Relaxed structures from a DFT study of interstitial Ni in BP (F-43m); neutral

They can include metastable forms, forms that only their symmetry keeps from distorting, and reference structures, such as a clean host or a free molecule. Many lattices were held, and may come from another functional.

A supercell with the defect (32 B, 1 Ni and 32 P atoms), relaxed in r2SCAN:
65
Lattice="0 9.0641 0 -9.0641 0 0 0 0 9.0641" pbc="T T T"
B -6.752 2.312 0.045
B -2.278 2.274 0.007
B -4.528 4.536 0
B -0.008 4.544 0.007
B -6.79 6.786 0.007
B -2.27 6.794 0
B -0.047 9.017 0.046
B -4.52 9.056 0.007
P -3.399 1.133 1.14
P -5.65 3.414 1.148
P -1.133 3.399 1.133
P -7.931 5.665 1.14
P -3.399 5.665 1.132
P -5.664 7.93 1.133
P -1.148 7.915 1.148
P -7.931 1.133 1.19
B -4.528 2.267 2.269
B -0.008 2.274 2.278
B -6.797 4.536 2.269
B -2.266 4.532 2.266
B -4.532 6.798 2.266
B -0.001 6.794 2.269
B -6.79 9.056 2.278
B -2.27 9.063 2.269
P -5.657 1.133 3.398
P -1.141 1.133 3.398
P -7.931 3.407 3.398
P -3.399 3.399 3.398
P -5.665 5.665 3.398
P -1.133 5.665 3.398
P -7.931 7.923 3.398
P -3.399 7.931 3.398
B -6.79 2.274 4.519
B -2.27 2.267 4.527
B -4.532 4.532 4.531
B -0.001 4.536 4.527
B -6.797 6.794 4.527
B -2.266 6.798 4.531
B -4.528 9.063 4.527
B -0.008 9.056 4.519
P -7.931 1.133 5.606
P -1.148 3.414 5.649
P -5.65 7.916 5.649
P -3.399 1.133 5.657
P -5.664 3.4 5.664
P -7.931 5.665 5.657
P -3.399 5.665 5.664
P -1.133 7.93 5.664
B -4.52 2.274 6.789
B -0.046 2.313 6.751
B -6.79 4.544 6.789
B -2.27 4.536 6.796
B -4.528 6.794 6.796
B -0.008 6.786 6.789
B -6.751 9.018 6.751
B -2.278 9.056 6.789
Ni -7.932 1.132 7.93
P -5.607 1.133 7.93
P -1.191 1.133 7.93
P -3.399 3.407 7.93
P -7.931 3.457 7.93
P -5.657 5.665 7.93
P -1.141 5.665 7.93
P -7.931 7.873 7.93
P -3.399 7.923 7.93

A supercell with the defect (108 B, 1 Ni and 108 P atoms), relaxed in r2SCAN:
217
Lattice="0 13.5962 0 -13.5962 0 0 0 0 13.5962" pbc="T T T"
B -4.533 0 0
B -11.282 2.314 0.045
B -6.796 2.267 0
B -2.281 2.276 0.009
B -9.056 4.54 0.002
B -4.535 4.536 0
B -0.009 4.547 0.009
B -11.329 6.8 0
B -6.796 6.8 0
B -2.269 6.801 0
B -9.06 9.061 0
B -4.534 9.062 0
B 0 9.063 0
B -11.32 11.315 0.009
B -6.795 11.327 0
B -2.274 11.322 0.002
B -0.049 13.548 0.049
B -9.049 13.587 0.009
P -7.925 1.133 1.139
P -3.405 1.132 1.139
P -5.665 3.4 1.134
P -1.135 3.4 1.135
P -12.463 5.671 1.139
P -7.927 5.669 1.135
P -3.4 5.666 1.133
P -10.196 7.931 1.134
P -5.665 7.931 1.134
P -1.134 7.931 1.134
P -12.464 10.191 1.139
P -7.93 10.196 1.133
P -3.404 10.192 1.135
P -10.196 12.461 1.135
P -5.665 12.462 1.134
P -12.464 1.132 1.193
P -10.179 3.417 1.151
P -1.153 12.444 1.152
B -6.795 0 2.269
B -9.056 2.268 2.273
B -4.535 2.266 2.269
B -0.009 2.276 2.281
B -11.328 4.54 2.273
B -6.797 4.534 2.267
B -2.267 4.533 2.267
B -9.063 6.8 2.267
B -4.532 6.799 2.266
B 0 6.801 2.269
B -11.33 9.061 2.269
B -6.798 9.064 2.266
B -2.267 9.063 2.267
B -9.063 11.329 2.267
B -4.533 11.329 2.267
B -0.002 11.322 2.274
B -11.32 13.587 2.281
B -2.274 13.594 2.274
P -10.191 1.133 3.405
P -5.665 1.133 3.402
P -1.139 1.132 3.405
P -12.463 3.405 3.405
P -7.927 3.4 3.404
P -3.4 3.399 3.4
P -10.196 5.669 3.404
P -5.665 5.665 3.4
P -1.134 5.666 3.4
P -12.463 7.931 3.402
P -7.931 7.931 3.4
P -3.4 7.93 3.4
P -10.197 10.196 3.4
P -5.666 10.196 3.4
P -1.135 10.192 3.404
P -12.464 12.457 3.405
P -7.93 12.463 3.4
P -3.404 12.461 3.404
B -9.06 0 4.535
B -4.534 0 4.534
B 0 0 4.533
B -11.329 2.267 4.533
B -6.796 2.267 4.534
B -2.269 2.266 4.535
B -9.063 4.533 4.533
B -4.532 4.533 4.532
B 0 4.536 4.535
B -11.329 6.8 4.534
B -6.798 6.799 4.532
B -2.267 6.799 4.532
B -9.063 9.064 4.532
B -4.532 9.064 4.532
B 0 9.062 4.534
B -11.33 11.327 4.535
B -6.798 11.33 4.532
B -2.267 11.329 4.533
P -12.463 1.133 5.665
P -7.928 1.133 5.665
P -3.403 1.133 5.665
P -10.196 3.4 5.665
P -5.665 3.399 5.665
P -1.134 3.4 5.665
P -12.463 5.668 5.665
P -7.931 5.666 5.666
P -3.4 5.665 5.665
P -10.197 7.931 5.665
P -5.665 7.931 5.665
P -1.134 7.931 5.665
P -12.463 10.194 5.665
P -7.931 10.196 5.665
P -3.4 10.196 5.666
P -10.196 12.462 5.665
P -5.665 12.462 5.665
P -1.134 12.462 5.665
B -11.329 0 6.796
B -6.796 0 6.796
B -2.269 0 6.795
B -9.06 2.266 6.794
B -4.534 2.267 6.796
B 0 2.267 6.796
B -11.33 4.536 6.794
B -6.797 4.533 6.797
B -2.267 4.534 6.797
B -9.063 6.799 6.797
B -4.532 6.799 6.798
B 0 6.8 6.796
B -11.329 9.062 6.796
B -6.798 9.064 6.798
B -2.267 9.064 6.798
B -9.063 11.329 6.797
B -4.532 11.33 6.798
B 0 11.327 6.795
P -10.191 1.132 7.925
P -5.665 1.133 7.928
P -1.139 1.133 7.925
P -12.464 3.405 7.925
P -7.93 3.399 7.93
P -3.404 3.4 7.927
P -10.197 5.666 7.93
P -5.666 5.666 7.931
P -1.135 5.67 7.927
P -12.463 7.931 7.928
P -7.931 7.93 7.931
P -3.4 7.931 7.931
P -10.196 10.192 7.927
P -5.665 10.196 7.931
P -1.134 10.196 7.93
P -12.463 12.457 7.925
P -7.927 12.461 7.927
P -3.4 12.463 7.93
B -11.32 2.276 9.048
B -0.009 13.587 9.049
B -4.535 0 9.06
B -6.795 2.266 9.06
B -2.273 2.268 9.056
B -9.063 4.533 9.063
B -4.533 4.533 9.063
B -0.002 4.54 9.056
B -11.33 6.802 9.06
B -6.797 6.799 9.063
B -2.267 6.8 9.063
B -9.063 9.063 9.063
B -4.532 9.064 9.063
B 0 9.061 9.06
B -11.328 11.323 9.056
B -6.797 11.329 9.063
B -2.267 11.329 9.063
B -9.056 13.594 9.056
P -12.463 1.133 10.137
P -7.925 1.132 10.191
P -3.405 1.133 10.191
P -10.196 3.401 10.196
P -5.665 3.4 10.196
P -1.151 3.417 10.179
P -12.464 5.671 10.191
P -7.93 5.666 10.197
P -3.404 5.669 10.196
P -10.196 7.931 10.196
P -5.665 7.931 10.197
P -1.134 7.931 10.196
P -12.463 10.191 10.191
P -7.927 10.192 10.196
P -3.4 10.196 10.197
P -10.179 12.445 10.179
P -5.665 12.462 10.196
P -1.135 12.461 10.196
B -6.796 0 11.329
B -9.048 2.276 11.32
B -4.533 2.267 11.329
B -0.045 2.315 11.282
B -11.32 4.548 11.32
B -6.795 4.536 11.33
B -2.273 4.54 11.328
B -9.06 6.802 11.33
B -4.534 6.8 11.329
B 0 6.8 11.329
B -11.329 9.063 11.329
B -6.796 9.062 11.329
B -2.269 9.061 11.33
B -9.056 11.323 11.328
B -4.535 11.327 11.33
B -0.009 11.315 11.32
B -11.281 13.551 11.282
B -2.281 13.587 11.32
Ni -12.467 1.129 12.466
P -10.137 1.133 12.463
P -5.665 1.133 12.463
P -1.193 1.132 12.464
P -7.925 3.405 12.464
P -3.405 3.405 12.463
P -12.463 3.459 12.463
P -10.191 5.671 12.464
P -5.665 5.668 12.463
P -1.139 5.671 12.463
P -12.463 7.931 12.463
P -7.928 7.931 12.463
P -3.403 7.931 12.463
P -10.191 10.191 12.463
P -5.665 10.194 12.463
P -1.139 10.191 12.464
P -12.464 12.403 12.464
P -7.925 12.457 12.463
P -3.405 12.457 12.464

A supercell with the defect (32 B, 1 Ni and 32 P atoms), relaxed in HSE06 with r2SCAN's correction to the forces for the k-mesh:
65
Lattice="0 9.0329 0 -9.0329 0 0 0 0 9.0329" pbc="T T T"
B -6.727 2.305 0.044
B -2.27 2.268 0.007
B -4.511 4.522 -0.001
B -0.007 4.531 0.007
B -6.765 6.763 0.007
B -2.261 6.771 0
B -4.502 9.026 0.007
B -0.046 8.986 0.046
P -3.388 1.128 1.138
P -5.63 3.402 1.147
P -1.131 3.386 1.13
P -7.905 5.644 1.138
P -3.389 5.644 1.13
P -5.646 7.902 1.13
P -1.148 7.885 1.147
P -7.905 1.127 1.189
B -2.261 0 2.261
B -4.511 2.26 2.261
B -0.007 2.268 2.27
B -6.773 4.522 2.261
B -2.257 4.518 2.257
B -4.515 6.776 2.257
B 0 6.771 2.261
B -6.765 9.026 2.27
P -5.639 1.128 3.389
P -1.138 1.128 3.388
P -7.905 3.394 3.389
P -3.389 3.386 3.388
P -5.647 5.644 3.388
P -1.13 5.644 3.389
P -7.905 7.895 3.388
P -3.389 7.903 3.389
B -4.511 0 4.511
B -6.765 2.268 4.501
B -2.261 2.26 4.511
B -4.515 4.518 4.515
B 0.001 4.522 4.511
B -6.773 6.772 4.511
B -2.257 6.776 4.515
B -0.007 9.026 4.502
P -7.905 1.128 5.588
P -3.389 1.128 5.639
P -5.646 3.386 5.646
P -1.147 3.402 5.63
P -7.905 5.644 5.639
P -3.389 5.644 5.647
P -5.63 7.886 5.63
P -1.131 7.902 5.646
B -0.044 2.306 6.727
B -6.727 8.989 6.727
B -4.502 2.268 6.764
B -6.765 4.531 6.764
B -2.261 4.522 6.772
B -4.511 6.772 6.772
B -0.007 6.763 6.765
B -2.27 9.026 6.765
Ni -7.907 1.126 7.906
P -5.588 1.128 7.904
P -1.189 1.127 7.905
P -7.905 3.445 7.905
P -3.389 3.394 7.905
P -5.639 5.644 7.905
P -1.138 5.644 7.905
P -7.905 7.843 7.905
P -3.388 7.895 7.905

A supercell with the defect (32 B, 1 Ni and 32 P atoms), relaxed in PBEsol with r2SCAN's correction to the forces for the k-mesh:
65
Lattice="0 9.0421 0 -9.0421 0 0 0 0 9.0421" pbc="T T T"
B -6.732 2.31 0.045
B -2.272 2.271 0.007
B -4.515 4.527 0
B -0.007 4.535 0.007
B -6.771 6.77 0.007
B -2.264 6.778 0
B -4.507 9.035 0.007
B -0.047 8.995 0.047
P -3.392 1.129 1.139
P -5.635 3.406 1.149
P -1.132 3.39 1.132
P -7.913 5.65 1.139
P -3.392 5.65 1.132
P -5.652 7.91 1.132
P -1.15 7.892 1.149
P -7.914 1.128 1.191
B -2.264 0 2.264
B -4.515 2.263 2.264
B -0.007 2.271 2.272
B -6.779 4.527 2.264
B -2.259 4.522 2.259
B -4.52 6.783 2.259
B 0 6.778 2.264
B -6.771 9.035 2.272
P -5.645 1.129 3.392
P -1.139 1.129 3.392
P -7.913 3.397 3.392
P -3.392 3.389 3.392
P -5.653 5.65 3.392
P -1.132 5.65 3.392
P -7.913 7.903 3.392
P -3.392 7.91 3.392
B -4.515 0 4.515
B -6.771 2.271 4.507
B -2.264 2.263 4.515
B -4.519 4.523 4.519
B 0 4.527 4.515
B -6.779 6.778 4.515
B -2.259 6.783 4.519
B -0.007 9.035 4.507
P -7.913 1.129 5.593
P -3.392 1.129 5.644
P -1.149 3.406 5.635
P -7.913 5.65 5.644
P -5.635 7.893 5.635
P -5.652 3.39 5.652
P -3.392 5.65 5.652
P -1.132 7.91 5.652
B -0.046 2.31 6.732
B -6.732 8.996 6.732
B -4.507 2.271 6.771
B -6.771 4.535 6.771
B -2.264 4.527 6.779
B -4.515 6.778 6.779
B -0.007 6.77 6.771
B -2.272 9.035 6.771
Ni -7.913 1.128 7.913
P -5.593 1.129 7.913
P -1.191 1.128 7.914
P -7.913 3.449 7.913
P -3.392 3.397 7.913
P -1.139 5.65 7.913
P -5.645 5.65 7.913
P -7.914 7.851 7.914
P -3.392 7.903 7.913
